Relaxed structures: Ag3BO3

A uniaxial stress strained Ag3BO3 along [0001]. Positive strain is tensile. The atoms and the rest of the lattice relaxed, so that the only stress is the imposed one.

Ag3BO3 (R32), unstable to distortion according to a learned potential, relaxed in r2SCAN (VASP):
{"group": "R32", "cell": {"a": 10.083, "c": 3.181}, "sites": [["Ag", "9d", 0, 0.5121, 0], ["B", "3a", 0, 0, 0], ["O", "9d", 0, 0.1364, 0]]}

Ag3BO3 (R32), unstable to distortion according to a learned potential, relaxed in PBEsol (VASP):
{"group": "R32", "cell": {"a": 10.063, "c": 3.072}, "sites": [["Ag", "9d", 0, 0.5155, 0], ["B", "3a", 0, 0, 0], ["O", "9d", 0, 0.1371, 0]]}

Ag3BO3 (R32), unstable to distortion according to a learned potential, relaxed in LDA (CP2K):
{"group": "R32", "cell": {"a": 10.02, "c": 3.003}, "sites": [["Ag", "9d", 0, 0.5162, 0], ["B", "3a", 0, 0, 0], ["O", "9d", 0, 0.1369, 0]]}

Ag3BO3 (R32), -2.4% uniaxial strain along [0001], relaxed in r2SCAN (VASP):
{"group": "R32", "cell": {"a": 10.138, "c": 3.107}, "sites": [["Ag", "9d", 0, 0.5128, 0], ["B", "3a", 0, 0, 0], ["O", "9d", 0, 0.1356, 0]]}

Ag3BO3 (R32), -2.4% uniaxial strain along [0001], relaxed in PBEsol (VASP):
{"group": "R32", "cell": {"a": 10.119, "c": 2.998}, "sites": [["Ag", "9d", 0, 0.5161, 0], ["B", "3a", 0, 0, 0], ["O", "9d", 0, 0.1363, 0]]}

Ag3BO3 (R32), -2.4% uniaxial strain along [0001], relaxed in LDA (CP2K):
{"group": "R32", "cell": {"a": 10.076, "c": 2.931}, "sites": [["Ag", "9d", 0, 0.5168, 0], ["B", "3a", 0, 0, 0], ["O", "9d", 0, 0.1361, 0]]}

Ag3BO3 (R32), -1.2% uniaxial strain along [0001], relaxed in r2SCAN (VASP):
{"group": "R32", "cell": {"a": 10.11, "c": 3.146}, "sites": [["Ag", "9d", 0, 0.5124, 0], ["B", "3a", 0, 0, 0], ["O", "9d", 0, 0.136, 0]]}

Ag3BO3 (R32), -1.2% uniaxial strain along [0001], relaxed in PBEsol (VASP):
{"group": "R32", "cell": {"a": 10.091, "c": 3.035}, "sites": [["Ag", "9d", 0, 0.5158, 0], ["B", "3a", 0, 0, 0], ["O", "9d", 0, 0.1367, 0]]}

Ag3BO3 (R32), -1.2% uniaxial strain along [0001], relaxed in LDA (CP2K):
{"group": "R32", "cell": {"a": 10.047, "c": 2.967}, "sites": [["Ag", "9d", 0, 0.5166, 0], ["B", "3a", 0, 0, 0], ["O", "9d", 0, 0.1365, 0]]}

Ag3BO3 (R32), +1.2% uniaxial strain along [0001], relaxed in r2SCAN (VASP):
{"group": "R32", "cell": {"a": 10.051, "c": 3.222}, "sites": [["Ag", "9d", 0, 0.5116, 0], ["B", "3a", 0, 0, 0], ["O", "9d", 0, 0.1368, 0]]}

Ag3BO3 (R32), +1.2% uniaxial strain along [0001], relaxed in PBEsol (VASP):
{"group": "R32", "cell": {"a": 10.035, "c": 3.109}, "sites": [["Ag", "9d", 0, 0.5151, 0], ["B", "3a", 0, 0, 0], ["O", "9d", 0, 0.1375, 0]]}

Ag3BO3 (R32), +1.2% uniaxial strain along [0001], relaxed in LDA (CP2K):
{"group": "R32", "cell": {"a": 9.991, "c": 3.04}, "sites": [["Ag", "9d", 0, 0.516, 0], ["B", "3a", 0, 0, 0], ["O", "9d", 0, 0.1373, 0]]}

Ag3BO3 (R32), +2.4% uniaxial strain along [0001], relaxed in r2SCAN (VASP):
{"group": "R32", "cell": {"a": 10.025, "c": 3.26}, "sites": [["Ag", "9d", 0, 0.5108, 0], ["B", "3a", 0, 0, 0], ["O", "9d", 0, 0.1371, 0]]}

Ag3BO3 (R32), +2.4% uniaxial strain along [0001], relaxed in PBEsol (VASP):
{"group": "R32", "cell": {"a": 10.006, "c": 3.146}, "sites": [["Ag", "9d", 0, 0.5147, 0], ["B", "3a", 0, 0, 0], ["O", "9d", 0, 0.1378, 0]]}

Ag3BO3 (R32), +2.4% uniaxial strain along [0001], relaxed in LDA (CP2K):
{"group": "R32", "cell": {"a": 9.961, "c": 3.076}, "sites": [["Ag", "9d", 0, 0.5157, 0], ["B", "3a", 0, 0, 0], ["O", "9d", 0, 0.1377, 0]]}

Ag3BO3 (R32), +2.4% uniaxial strain along [0001], other dimensions held, relaxed in r2SCAN (VASP):
{"group": "R32", "cell": {"a": 10.082, "c": 3.26}, "sites": [["Ag", "9d", 0, 0.5098, 0], ["B", "3a", 0, 0, 0], ["O", "9d", 0, 0.1366, 0]]}

Ag3BO3 (R32), +2.4% uniaxial strain along [0001], other dimensions held, relaxed in PBEsol (VASP):
{"group": "R32", "cell": {"a": 10.063, "c": 3.146}, "sites": [["Ag", "9d", 0, 0.5142, 0], ["B", "3a", 0, 0, 0], ["O", "9d", 0, 0.1373, 0]]}

Ag3BO3 (R32), +2.4% uniaxial strain along [0001], other dimensions held, relaxed in LDA (CP2K):
{"group": "R32", "cell": {"a": 10.019, "c": 3.076}, "sites": [["Ag", "9d", 0, 0.5153, 0], ["B", "3a", 0, 0, 0], ["O", "9d", 0, 0.1371, 0]]}
